Relaxed structures: V2CGe

In V2CGe, every V atom was replaced by Ti, Mo or W. Each began in the structure of V2CGe, and the atoms and the lattice relaxed within its symmetry.

V2CGe (R3m), relaxed in r2SCAN+SOC:
{"group": "R3m", "cell": {"a": 2.968, "c": 18.381}, "sites": [["C", "3a", 0, 0, 0.6086], ["Ge", "3a", 0, 0, 0.4401], ["V", "3a", 0, 0, 0.0007], ["V", "3a", 0, 0, 0.2151]]}

Ti2CGe (R3m), relaxed in r2SCAN:
{"group": "R3m", "cell": {"a": 3.066, "c": 19.667}, "sites": [["C", "3a", 0, 0, 0.3912], ["Ge", "3a", 0, 0, 0.5598], ["Ti", "3a", 0, 0, 0.7844], ["Ti", "3a", 0, 0, 0]]}

Ti2CGe (R3m), relaxed in PBEsol:
{"group": "R3m", "cell": {"a": 3.036, "c": 19.599}, "sites": [["C", "3a", 0, 0, 0.6086], ["Ge", "3a", 0, 0, 0.4403], ["Ti", "3a", 0, 0, 0.0001], ["Ti", "3a", 0, 0, 0.2156]]}

Ti2CGe (R3m), relaxed in r2SCAN+SOC:
{"group": "R3m", "cell": {"a": 3.066, "c": 19.667}, "sites": [["C", "3a", 0, 0, 0.3912], ["Ge", "3a", 0, 0, 0.5598], ["Ti", "3a", 0, 0, 0.7844], ["Ti", "3a", 0, 0, 0]]}

Mo2CGe (R3m), relaxed in PBEsol:
{"group": "R3m", "cell": {"a": 3.078, "c": 18.98}, "sites": [["C", "3a", 0, 0, 0.608], ["Ge", "3a", 0, 0, 0.4408], ["Mo", "3a", 0, 0, 0.0016], ["Mo", "3a", 0, 0, 0.2141]]}

Mo2CGe (R3m), relaxed in r2SCAN+SOC:
{"group": "R3m", "cell": {"a": 3.106, "c": 18.96}, "sites": [["C", "3a", 0, 0, 0.6082], ["Ge", "3a", 0, 0, 0.4407], ["Mo", "3a", 0, 0, 0.0018], ["Mo", "3a", 0, 0, 0.2139]]}

W2CGe (R3m), relaxed in PBEsol:
{"group": "R3m", "cell": {"a": 3.095, "c": 18.891}, "sites": [["C", "3a", 0, 0, 0.608], ["Ge", "3a", 0, 0, 0.4408], ["W", "3a", 0, 0, 0.0023], ["W", "3a", 0, 0, 0.2134]]}

W2CGe (R3m), relaxed in r2SCAN+SOC:
{"group": "R3m", "cell": {"a": 3.121, "c": 18.787}, "sites": [["C", "3a", 0, 0, 0.3918], ["Ge", "3a", 0, 0, 0.5593], ["W", "3a", 0, 0, 0.7868], ["W", "3a", 0, 0, 0.9977]]}

Mo2CGe (R3m), held on the lattice of V2CGe, relaxed in r2SCAN:
{"group": "R3m", "cell": {"a": 2.968, "c": 18.389}, "sites": [["C", "3a", 0, 0, 0.3922], ["Ge", "3a", 0, 0, 0.5589], ["Mo", "3a", 0, 0, 0.7889], ["Mo", "3a", 0, 0, 0.9954]]}

Mo2CGe (R3m), held on the lattice of V2CGe, relaxed in PBEsol:
{"group": "R3m", "cell": {"a": 2.942, "c": 18.389}, "sites": [["C", "3a", 0, 0, 0.6077], ["Ge", "3a", 0, 0, 0.4412], ["Mo", "3a", 0, 0, 0.0044], ["Mo", "3a", 0, 0, 0.2112]]}

Mo2CGe (R3m), held on the lattice of V2CGe, relaxed in r2SCAN+SOC:
{"group": "R3m", "cell": {"a": 2.968, "c": 18.382}, "sites": [["C", "3a", 0, 0, 0.3922], ["Ge", "3a", 0, 0, 0.5589], ["Mo", "3a", 0, 0, 0.7889], ["Mo", "3a", 0, 0, 0.9955]]}
